Crystal record: Sc9Al2InN12 (C2/m)

This crystal was built from Sc3InN4 (R-3m; itself made from ScN by substitution) by replacing 66.7% of the In by Al in an ordered pattern.

The geometry is from PBEsol (VASP, 520 eV cutoff) under symmetry constraints. Single-point runs followed with the hybrid HSE03 (VASP). Values from the machine-learned potential PET-OMat-S+D3(BJ) follow a separate relaxation.

Computing times, on virtual CPUs of a shared server
Method | k-points | One run
PBEsol (VASP) | 5×5×2 | 3.4 min on 4 CPUs
HSE03 (VASP) | 3×3×1 | 8.8 min on 8 CPUs
PET-OMat-S+D3(BJ) | n/a | under 1 s on 1 CPU
One run is the wall time to compute the 24-atom cell from scratch, at fixed geometry with those k-points, plus any analysis of its bands, orbitals and charges, which differs between methods.

{"space_group": "C2/m (No. 12)", "abc_angstrom": [5.44, 9.422, 10.314], "angles": [90, 100.13, 90], "sites": [["N", "8j", 0.3626, 0.3234, 0.1176], ["N", "4i", 0.3923, 0, 0.1176], ["N", "8j", 0.1243, 0.3334, 0.3728], ["N", "4i", 0.1237, 0, 0.3714], ["Sc", "8j", 0.2481, 0.1667, 0.2443], ["Sc", "4i", 0.7481, 0, 0.2445], ["Sc", "4h", 0, 0.167, 0.5], ["Sc", "2d", 0, 0.5, 0.5], ["Al", "4g", 0, 0.3334, 0], ["In", "2a", 0, 0, 0]]}

At 0 K, PET-OMat-S+D3(BJ) finds no imaginary vibration at the zone centre. Its PBEsol energy of mixing from Sc3InN4 and Sc3AlN4 in the R-3m structure is +11 meV/atom.

Method | Band gap (eV) | Formation energy (eV/atom) | Volume per atom (Å³) | Bulk modulus (GPa)
PBEsol | 0.40 | −1.735 | 10.84 | n/a
HSE03 | 1.30 | n/a | n/a | n/a
PET-OMat-S+D3(BJ) | n/a | −1.778 | 10.85 | 206

In PBEsol the gap is indirect; the valence edge is mainly N p; the conduction edge is mainly Sc d.